Crystal record: Li2CdSnTe3Se (Cm)

This crystal was modelled from Cu2CdSnTe4 (I-42m) by replacing Cu by Li, then replacing 25% of the Te by Se in an ordered pattern.

Our DFT code relaxed the cell in HSE06, with our DFT code's soft PAW datasets, plane waves to 420 eV, Gaussian smearing of 0.02 eV, and energies, forces and stresses corrected to twice the k-points along each axis by r2SCAN's change. A copy was also relaxed with r2SCAN (our DFT code) and the machine-learned potential MACE-MPA-0.

Computing times, on virtual CPUs of a shared AMD EPYC server
Method | k-points | One run
HSE06 (our DFT code) | 3×3×3 | 1.8 min on 1 CPU
r2SCAN (our DFT code) | 5×5×5 | 2.1 min on 1 CPU
mBJ (VASP) | 5×5×5 | not given
TASK (GPAW) | 5×5×5 | not given
HISS (our DFT code) | 3×3×3 | 1.8 min on 1 CPU
MACE-MPA-0 | n/a | under 1 s on 1 CPU
One run is the wall time to compute the 8-atom cell from scratch, at fixed geometry with those k-points, plus any analysis of its bands, orbitals and charges, which differs between methods. Semilocal runs correct the energies, forces and stresses of HSE06 (our DFT code) and HISS (our DFT code) for a coarse k-mesh, and a single run's time leaves them out.

Spin-orbit coupling is left out of the properties listed below, though the crystal holds Te. The HSE06 k-mesh is coarse, which can put its gap about 0.05 eV off.

data_Li2CdSnTe3Se
_symmetry_space_group_name_H-M 'Cm'
_symmetry_Int_Tables_number 8
_cell_length_a 8.782
_cell_length_b 8.945
_cell_length_c 7.661
_cell_angle_alpha 90
_cell_angle_beta 124.38
_cell_angle_gamma 90
loop_
_atom_site_label
_atom_site_fract_x
_atom_site_fract_y
_atom_site_fract_z
Li1 0.4947 0.2301 0.4843
Cd1 0.0104 0 0.0112
Sn1 0.4956 0 0.0065
Se1 0.3829 0 0.2508
Te1 0.3727 0.2447 0.7431
Te2 0.8764 0 0.2765

At 0 K, HSE06 finds no imaginary vibration at the zone centre. Its HSE06 energy of mixing from Li2CdSnTe4 and Li2CdSnSe4 in the I-42m structure is +5 meV/atom.

Method | Band gap (eV) | Formation energy (eV/atom) | Volume per atom (Å³) | Bulk modulus (GPa)
HSE06 | 1.58 | −0.731 | 31.04 | n/a
r2SCAN | 1.12 | −0.733 | 31.13 | n/a
MACE-MPA-0 | n/a | −0.639 | 31.87 | 25

In HSE06 the gap is nearly direct. PBEsol in our DFT code disagrees on the band gap, giving 0.70 eV.